Relaxed structures: CaAl2

The amount of Zr in CaAl2 was varied, by putting it in place of one Ca atom in cells of 48, 24 and 12 atoms. In each cell the atoms and the lattice relaxed.

CaAl2 (Fd-3m), relaxed in PBEsol (Quantum ESPRESSO):
{"group": "Fd-3m", "origin": 2, "cell": {"a": 7.931}, "sites": [["Al", "16d", 0, 0, 0.5], ["Ca", "8a", 0.125, 0.125, 0.125]]}

Zr substituting for Ca in CaAl2 (Fd-3m), 6.25% Zr, relaxed in r2SCAN (VASP):
{"group": "F-43m", "cell": {"a": 15.893}, "sites": [["Al", "16e", 0.0627, 0.0627, 0.4373], ["Al", "16e", 0.0634, 0.0634, 0.9366], ["Al", "48h", 0.0623, 0.1879, 0.3121], ["Al", "48h", 0.0669, 0.1895, 0.8105], ["Ca", "4c", 0.25, 0.25, 0.25], ["Ca", "16e", 0.1244, 0.1244, 0.1244], ["Ca", "16e", 0.1247, 0.1247, 0.6247], ["Ca", "24f", 0, 0, 0.2501], ["Zr", "4d", 0.25, 0.25, 0.75]]}

Zr substituting for Ca in CaAl2 (Fd-3m), 6.25% Zr, relaxed in PBEsol (Quantum ESPRESSO):
{"group": "F-43m", "cell": {"a": 15.796}, "sites": [["Al", "16e", 0.0627, 0.0627, 0.4373], ["Al", "16e", 0.0633, 0.0633, 0.9367], ["Al", "48h", 0.0623, 0.1879, 0.3121], ["Al", "48h", 0.0668, 0.1895, 0.8105], ["Ca", "4c", 0.25, 0.25, 0.25], ["Ca", "16e", 0.1244, 0.1244, 0.1244], ["Ca", "16e", 0.1248, 0.1248, 0.6248], ["Ca", "24f", 0, 0, 0.2501], ["Zr", "4d", 0.25, 0.25, 0.75]]}

Zr substituting for Ca in CaAl2 (Fd-3m), 12.5% Zr, relaxed in r2SCAN (VASP):
{"group": "P-43m", "cell": {"a": 7.904}, "sites": [["Al", "4e", 0.1268, 0.1268, 0.1268], ["Al", "12i", 0.1329, 0.3793, 0.3793], ["Ca", "3d", 0, 0, 0.5], ["Ca", "4e", 0.2484, 0.2484, 0.7516], ["Zr", "1b", 0.5, 0.5, 0.5]]}

Zr substituting for Ca in CaAl2 (Fd-3m), 12.5% Zr, relaxed in PBEsol (Quantum ESPRESSO):
{"group": "P-43m", "cell": {"a": 7.857}, "sites": [["Al", "4e", 0.1268, 0.1268, 0.1268], ["Al", "12i", 0.1327, 0.3793, 0.3793], ["Ca", "3d", 0, 0, 0.5], ["Ca", "4e", 0.2484, 0.2484, 0.7516], ["Zr", "1b", 0.5, 0.5, 0.5]]}

Zr substituting for Ca in CaAl2 (Fd-3m), 25% Zr, relaxed in r2SCAN (VASP):
{"group": "P-4m2", "cell": {"a": 5.547, "c": 7.81}, "sites": [["Al", "4j", 0, 0.2431, 0.1363], ["Al", "4k", 0.2415, 0.5, 0.3858], ["Ca", "1b", 0.5, 0.5, 0], ["Ca", "2g", 0, 0.5, 0.7548], ["Zr", "1d", 0, 0, 0.5]]}

Zr substituting for Ca in CaAl2 (Fd-3m), 25% Zr, relaxed in PBEsol (Quantum ESPRESSO):
{"group": "P-4m2", "cell": {"a": 5.515, "c": 7.764}, "sites": [["Al", "4j", 0, 0.2433, 0.136], ["Al", "4k", 0.2417, 0.5, 0.3856], ["Ca", "1b", 0.5, 0.5, 0], ["Ca", "2g", 0, 0.5, 0.7546], ["Zr", "1d", 0, 0, 0.5]]}

Zr substituting for Ca in CaAl2 (Fd-3m), 25% Zr, relaxed in PBE (GPAW):
{"group": "P-4m2", "cell": {"a": 5.572, "c": 7.844}, "sites": [["Al", "4j", 0, 0.2431, 0.1362], ["Al", "4k", 0.2416, 0.5, 0.3857], ["Ca", "1b", 0.5, 0.5, 0], ["Ca", "2g", 0, 0.5, 0.7542], ["Zr", "1d", 0, 0, 0.5]]}
